Orthorhombic Ag3CuAl2 from first principles

This crystal was built from Ag3CuIn2 (Amm2; itself made from Ag by substitution) by replacing In by Al.

PBEsol: plane-wave DFT (VASP), gave the structure
SevenNet-l3i5: machine-learned potential, relaxed for itself

Computing times, on virtual CPUs of a shared Intel Xeon server
Method | k-points | One run
PBEsol (VASP) | 12×8×12 | 3.4 min on 1 CPU
r2SCAN (VASP) | 12×8×12 | 5.3 min on 4 CPUs
OFR2 (VASP) | 12×8×12 | 2.9 min on 4 CPUs
SevenNet-l3i5 | n/a | under 1 s on 1 CPU
One run is the wall time to compute the 6-atom cell from scratch, at fixed geometry with those k-points, plus any analysis of its bands, orbitals and charges, which differs between methods.

The density of states is a broadened average over interpolated bands, and can be 20% or more from the value at the Fermi level itself.

The crystal is orthorhombic (Amm2). Its primitive cell in extended XYZ format, in Å:
6
Lattice="0 -2.9801 0 4.4106 0 0 0 1.4901 6.959" pbc="T T T"
Cu 0 0 3.116
Ag 0 -1.49 5.364
Ag 2.205 0 6.142
Ag 2.205 0 1.562
Al 2.205 -1.49 3.775
Al 0 -1.49 0.918

Method | Formation energy (eV/atom) | Volume per atom (Å³) | Bulk modulus (GPa) | Density of states at E_F (states/eV per atom)
PBEsol | −0.110 | 15.25 | n/a | 0.26
SevenNet-l3i5 | −0.092 | 16.03 | 101 | n/a

It has no band gap in PBEsol.

At 0 K, SevenNet-l3i5 finds no imaginary vibration in a supercell of 48 atoms.